Relaxed structures: TiCu2Al

In TiCu2Al, every Cu atom was replaced by Co, Ag or Pt. Each began in the structure of TiCu2Al, and the atoms and the lattice relaxed within its symmetry.

TiCu2Al (P4/mmm), spin-polarized, relaxed in r2SCAN:
{"group": "P4/mmm", "cell": {"a": 2.858, "c": 6.633}, "sites": [["Al", "1a", 0, 0, 0], ["Cu", "2h", 0.5, 0.5, 0.2296], ["Ti", "1b", 0, 0, 0.5]]}

TiCu2Al (P4/mmm), spin-polarized, relaxed in PBEsol:
{"group": "P4/mmm", "cell": {"a": 2.843, "c": 6.608}, "sites": [["Al", "1a", 0, 0, 0], ["Cu", "2h", 0.5, 0.5, 0.233], ["Ti", "1b", 0, 0, 0.5]]}

TiCu2Al (P4/mmm), spin-polarized, relaxed in HSE12:
{"group": "P4/mmm", "cell": {"a": 2.849, "c": 6.81}, "sites": [["Al", "1a", 0, 0, 0], ["Cu", "2h", 0.5, 0.5, 0.2303], ["Ti", "1b", 0, 0, 0.5]]}

TiCo2Al (P4/mmm), relaxed in r2SCAN:
{"group": "P4/mmm", "cell": {"a": 2.934, "c": 5.629}, "sites": [["Al", "1a", 0, 0, 0], ["Co", "2h", 0.5, 0.5, 0.2512], ["Ti", "1b", 0, 0, 0.5]]}

TiCo2Al (P4/mmm), relaxed in HSE06:
{"group": "P4/mmm", "cell": {"a": 2.929, "c": 5.58}, "sites": [["Al", "1a", 0, 0, 0], ["Co", "2h", 0.5, 0.5, 0.2521], ["Ti", "1b", 0, 0, 0.5]]}

TiCo2Al (P4/mmm), relaxed in HSE12:
{"group": "P4/mmm", "cell": {"a": 2.924, "c": 5.567}, "sites": [["Al", "1a", 0, 0, 0], ["Co", "2h", 0.5, 0.5, 0.2515], ["Ti", "1b", 0, 0, 0.5]]}

TiAg2Al (P4/mmm), spin-polarized, relaxed in PBEsol:
{"group": "P4/mmm", "cell": {"a": 2.958, "c": 7.411}, "sites": [["Ag", "2h", 0.5, 0.5, 0.2365], ["Al", "1a", 0, 0, 0], ["Ti", "1b", 0, 0, 0.5]]}

TiAg2Al (P4/mmm), spin-polarized, relaxed in HSE12:
{"group": "P4/mmm", "cell": {"a": 2.98, "c": 7.591}, "sites": [["Ag", "2h", 0.5, 0.5, 0.2343], ["Al", "1a", 0, 0, 0], ["Ti", "1b", 0, 0, 0.5]]}

TiPt2Al (P4/mmm), relaxed in HSE12:
{"group": "P4/mmm", "cell": {"a": 2.815, "c": 7.363}, "sites": [["Al", "1a", 0, 0, 0], ["Pt", "2h", 0.5, 0.5, 0.2299], ["Ti", "1b", 0, 0, 0.5]]}

TiPt2Al (P4/mmm), held on the lattice of TiCu2Al, relaxed in r2SCAN:
{"group": "P4/mmm", "cell": {"a": 2.858, "c": 6.629}, "sites": [["Al", "1a", 0, 0, 0], ["Pt", "2h", 0.5, 0.5, 0.2291], ["Ti", "1b", 0, 0, 0.5]]}

TiPt2Al (P4/mmm), held on the lattice of TiCu2Al, relaxed in PBEsol:
{"group": "P4/mmm", "cell": {"a": 2.843, "c": 6.608}, "sites": [["Al", "1a", 0, 0, 0], ["Pt", "2h", 0.5, 0.5, 0.2305], ["Ti", "1b", 0, 0, 0.5]]}

TiPt2Al (P4/mmm), held on the lattice of TiCu2Al, relaxed in HSE06:
{"group": "P4/mmm", "cell": {"a": 2.852, "c": 6.801}, "sites": [["Al", "1a", 0, 0, 0], ["Pt", "2h", 0.5, 0.5, 0.2278], ["Ti", "1b", 0, 0, 0.5]]}

TiPt2Al (P4/mmm), held on the lattice of TiCu2Al, relaxed in HSE12:
{"group": "P4/mmm", "cell": {"a": 2.849, "c": 6.81}, "sites": [["Al", "1a", 0, 0, 0], ["Pt", "2h", 0.5, 0.5, 0.2263], ["Ti", "1b", 0, 0, 0.5]]}
